Relaxed structures: HfCl4

A uniaxial stress strained HfCl4 along [100]. Positive strain is tensile. The atoms and the rest of the lattice relaxed, so that the only stress is the imposed one.

HfCl4 (P2/c), relaxed in LDA (SIESTA):
{"group": "P2/c", "cell": {"a": 5.971, "b": 6.981, "c": 5.927, "beta": 109.07}, "sites": [["Cl", "4g", 0.2349, 0.1231, 0.0031], ["Cl", "4g", 0.2593, 0.387, 0.5055], ["Hf", "2f", 0.5, 0.3293, 0.25]]}

HfCl4 (P2/c), -1% uniaxial strain along [100], relaxed in PBE+D3(BJ) (VASP):
{"group": "P2/c", "cell": {"a": 6.243, "b": 7.412, "c": 6.168, "beta": 107.9}, "sites": [["Cl", "4g", 0.2445, 0.1375, 0.022], ["Cl", "4g", 0.2706, 0.3921, 0.5072], ["Hf", "2f", 0.5, 0.3368, 0.25]]}

HfCl4 (P2/c), -1% uniaxial strain along [100], relaxed in LDA (SIESTA):
{"group": "P2/c", "cell": {"a": 5.912, "b": 7.011, "c": 5.918, "beta": 108.28}, "sites": [["Cl", "4g", 0.2349, 0.124, 0.0053], ["Cl", "4g", 0.2581, 0.3875, 0.509], ["Hf", "2f", 0.5, 0.3295, 0.25]]}

HfCl4 (P2/c), +1% uniaxial strain along [100], relaxed in PBE+D3(BJ) (VASP):
{"group": "P2/c", "cell": {"a": 6.37, "b": 7.365, "c": 6.183, "beta": 109.19}, "sites": [["Cl", "4g", 0.2457, 0.1363, 0.018], ["Cl", "4g", 0.2736, 0.3912, 0.502], ["Hf", "2f", 0.5, 0.3364, 0.25]]}

HfCl4 (P2/c), +1% uniaxial strain along [100], relaxed in LDA (SIESTA):
{"group": "P2/c", "cell": {"a": 6.032, "b": 6.95, "c": 5.933, "beta": 109.59}, "sites": [["Cl", "4g", 0.235, 0.1223, 0.002], ["Cl", "4g", 0.261, 0.3864, 0.5033], ["Hf", "2f", 0.5, 0.3289, 0.25]]}

HfCl4 (P2/c), +2% uniaxial strain along [100], relaxed in PBE+D3(BJ) (VASP):
{"group": "P2/c", "cell": {"a": 6.433, "b": 7.345, "c": 6.189, "beta": 109.86}, "sites": [["Cl", "4g", 0.2464, 0.1357, 0.0156], ["Cl", "4g", 0.2749, 0.3908, 0.4992], ["Hf", "2f", 0.5, 0.3363, 0.25]]}

HfCl4 (P2/c), +2% uniaxial strain along [100], relaxed in LDA (SIESTA):
{"group": "P2/c", "cell": {"a": 6.092, "b": 6.923, "c": 5.944, "beta": 110.14}, "sites": [["Cl", "4g", 0.2351, 0.1215, 0.0009], ["Cl", "4g", 0.2627, 0.3859, 0.501], ["Hf", "2f", 0.5, 0.3287, 0.25]]}

HfCl4 (P2/c), +2% uniaxial strain along [100], other dimensions held, relaxed in PBE+D3(BJ) (VASP):
{"group": "P2/c", "cell": {"a": 6.433, "b": 7.388, "c": 6.188, "beta": 108.86}, "sites": [["Cl", "4g", 0.2479, 0.1373, 0.0201], ["Cl", "4g", 0.2761, 0.3916, 0.5032], ["Hf", "2f", 0.5, 0.3368, 0.25]]}

HfCl4 (P2/c), +2% uniaxial strain along [100], other dimensions held, relaxed in LDA (SIESTA):
{"group": "P2/c", "cell": {"a": 6.092, "b": 6.979, "c": 5.938, "beta": 109.42}, "sites": [["Cl", "4g", 0.2361, 0.1233, 0.0042], ["Cl", "4g", 0.2636, 0.3871, 0.5039], ["Hf", "2f", 0.5, 0.3289, 0.25]]}
